Relaxed structures: WMo3Se8

Biaxial strain was applied to WMo3Se8 in the (0001) plane. Positive strain is tensile. The atoms and the rest of the lattice relaxed, so that the only stress is the imposed one.

WMo3Se8 (P-6m2), relaxed in HSE06+D3 (VASP):
{"group": "P-6m2", "cell": {"a": 3.264, "c": 26.22}, "sites": [["Mo", "1f", "2/3", "1/3", 0.5], ["Mo", "2h", "1/3", "2/3", 0.2502], ["Se", "2h", "1/3", "2/3", 0.0635], ["Se", "2h", "1/3", "2/3", 0.437], ["Se", "2i", "2/3", "1/3", 0.1872], ["Se", "2i", "2/3", "1/3", 0.3132], ["W", "1e", "2/3", "1/3", 0]]}

WMo3Se8 (P-6m2), -1% biaxial strain in the (0001) plane, relaxed in HSE06+D3 (VASP):
{"group": "P-6m2", "cell": {"a": 3.231, "c": 26.306}, "sites": [["Mo", "1f", "2/3", "1/3", 0.5], ["Mo", "2h", "1/3", "2/3", 0.2502], ["Se", "2h", "1/3", "2/3", 0.0637], ["Se", "2h", "1/3", "2/3", 0.4367], ["Se", "2i", "2/3", "1/3", 0.187], ["Se", "2i", "2/3", "1/3", 0.3135], ["W", "1e", "2/3", "1/3", 0]]}

WMo3Se8 (P-6m2), -1% biaxial strain in the (0001) plane, relaxed in rev-vdW-DF2 (VASP):
{"group": "P-6m2", "cell": {"a": 3.27, "c": 26.202}, "sites": [["Mo", "1f", "2/3", "1/3", 0.5], ["Mo", "2h", "1/3", "2/3", 0.2503], ["Se", "2h", "1/3", "2/3", 0.0649], ["Se", "2h", "1/3", "2/3", 0.4355], ["Se", "2i", "2/3", "1/3", 0.1859], ["Se", "2i", "2/3", "1/3", 0.3148], ["W", "1e", "2/3", "1/3", 0]]}

WMo3Se8 (P-6m2), -1% biaxial strain in the (0001) plane, relaxed in r2SCAN+D3(BJ) (VASP):
{"group": "P-6m2", "cell": {"a": 3.27, "c": 26.144}, "sites": [["Mo", "1f", "2/3", "1/3", 0.5], ["Mo", "2h", "1/3", "2/3", 0.2503], ["Se", "2h", "1/3", "2/3", 0.0641], ["Se", "2h", "1/3", "2/3", 0.4362], ["Se", "2i", "2/3", "1/3", 0.1865], ["Se", "2i", "2/3", "1/3", 0.3141], ["W", "1e", "2/3", "1/3", 0]]}

WMo3Se8 (P-6m2), -2% biaxial strain in the (0001) plane, relaxed in HSE06+D3 (VASP):
{"group": "P-6m2", "cell": {"a": 3.198, "c": 26.412}, "sites": [["Mo", "1f", "2/3", "1/3", 0.5], ["Mo", "2h", "1/3", "2/3", 0.2502], ["Se", "2h", "1/3", "2/3", 0.0639], ["Se", "2h", "1/3", "2/3", 0.4366], ["Se", "2i", "2/3", "1/3", 0.1868], ["Se", "2i", "2/3", "1/3", 0.3136], ["W", "1e", "2/3", "1/3", 0]]}

WMo3Se8 (P-6m2), -2% biaxial strain in the (0001) plane, relaxed in rev-vdW-DF2 (VASP):
{"group": "P-6m2", "cell": {"a": 3.237, "c": 26.329}, "sites": [["Mo", "1f", "2/3", "1/3", 0.5], ["Mo", "2h", "1/3", "2/3", 0.2503], ["Se", "2h", "1/3", "2/3", 0.065], ["Se", "2h", "1/3", "2/3", 0.4354], ["Se", "2i", "2/3", "1/3", 0.1857], ["Se", "2i", "2/3", "1/3", 0.315], ["W", "1e", "2/3", "1/3", 0]]}

WMo3Se8 (P-6m2), -2% biaxial strain in the (0001) plane, relaxed in r2SCAN+D3(BJ) (VASP):
{"group": "P-6m2", "cell": {"a": 3.237, "c": 26.264}, "sites": [["Mo", "1f", "2/3", "1/3", 0.5], ["Mo", "2h", "1/3", "2/3", 0.2503], ["Se", "2h", "1/3", "2/3", 0.0643], ["Se", "2h", "1/3", "2/3", 0.436], ["Se", "2i", "2/3", "1/3", 0.1863], ["Se", "2i", "2/3", "1/3", 0.3142], ["W", "1e", "2/3", "1/3", 0]]}

WMo3Se8 (P-6m2), -3% biaxial strain in the (0001) plane, relaxed in HSE06+D3 (VASP):
{"group": "P-6m2", "cell": {"a": 3.166, "c": 26.524}, "sites": [["Mo", "1f", "2/3", "1/3", 0.5], ["Mo", "2h", "1/3", "2/3", 0.2502], ["Se", "2h", "1/3", "2/3", 0.0641], ["Se", "2h", "1/3", "2/3", 0.4364], ["Se", "2i", "2/3", "1/3", 0.1866], ["Se", "2i", "2/3", "1/3", 0.3138], ["W", "1e", "2/3", "1/3", 0]]}

WMo3Se8 (P-6m2), -3% biaxial strain in the (0001) plane, relaxed in rev-vdW-DF2 (VASP):
{"group": "P-6m2", "cell": {"a": 3.204, "c": 26.463}, "sites": [["Mo", "1f", "2/3", "1/3", 0.5], ["Mo", "2h", "1/3", "2/3", 0.2503], ["Se", "2h", "1/3", "2/3", 0.0652], ["Se", "2h", "1/3", "2/3", 0.4352], ["Se", "2i", "2/3", "1/3", 0.1855], ["Se", "2i", "2/3", "1/3", 0.3151], ["W", "1e", "2/3", "1/3", 0]]}

WMo3Se8 (P-6m2), -3% biaxial strain in the (0001) plane, relaxed in r2SCAN+D3(BJ) (VASP):
{"group": "P-6m2", "cell": {"a": 3.204, "c": 26.388}, "sites": [["Mo", "1f", "2/3", "1/3", 0.5], ["Mo", "2h", "1/3", "2/3", 0.2502], ["Se", "2h", "1/3", "2/3", 0.0645], ["Se", "2h", "1/3", "2/3", 0.4359], ["Se", "2i", "2/3", "1/3", 0.1861], ["Se", "2i", "2/3", "1/3", 0.3144], ["W", "1e", "2/3", "1/3", 0]]}

WMo3Se8 (P-6m2), -3% biaxial strain in the (0001) plane, other dimensions held, relaxed in HSE06+D3 (VASP):
{"group": "P-6m2", "cell": {"a": 3.166, "c": 26.213}, "sites": [["Mo", "1f", "2/3", "1/3", 0.5], ["Mo", "2h", "1/3", "2/3", 0.2502], ["Se", "2h", "1/3", "2/3", 0.0649], ["Se", "2h", "1/3", "2/3", 0.4357], ["Se", "2i", "2/3", "1/3", 0.1859], ["Se", "2i", "2/3", "1/3", 0.3146], ["W", "1e", "2/3", "1/3", 0]]}

WMo3Se8 (P-6m2), -3% biaxial strain in the (0001) plane, other dimensions held, relaxed in rev-vdW-DF2 (VASP):
{"group": "P-6m2", "cell": {"a": 3.204, "c": 26.082}, "sites": [["Mo", "1f", "2/3", "1/3", 0.5], ["Mo", "2h", "1/3", "2/3", 0.2503], ["Se", "2h", "1/3", "2/3", 0.0661], ["Se", "2h", "1/3", "2/3", 0.4344], ["Se", "2i", "2/3", "1/3", 0.1847], ["Se", "2i", "2/3", "1/3", 0.3159], ["W", "1e", "2/3", "1/3", 0]]}

WMo3Se8 (P-6m2), -3% biaxial strain in the (0001) plane, other dimensions held, relaxed in r2SCAN+D3(BJ) (VASP):
{"group": "P-6m2", "cell": {"a": 3.204, "c": 26.041}, "sites": [["Mo", "1f", "2/3", "1/3", 0.5], ["Mo", "2h", "1/3", "2/3", 0.2503], ["Se", "2h", "1/3", "2/3", 0.0653], ["Se", "2h", "1/3", "2/3", 0.4351], ["Se", "2i", "2/3", "1/3", 0.1854], ["Se", "2i", "2/3", "1/3", 0.3152], ["W", "1e", "2/3", "1/3", 0]]}
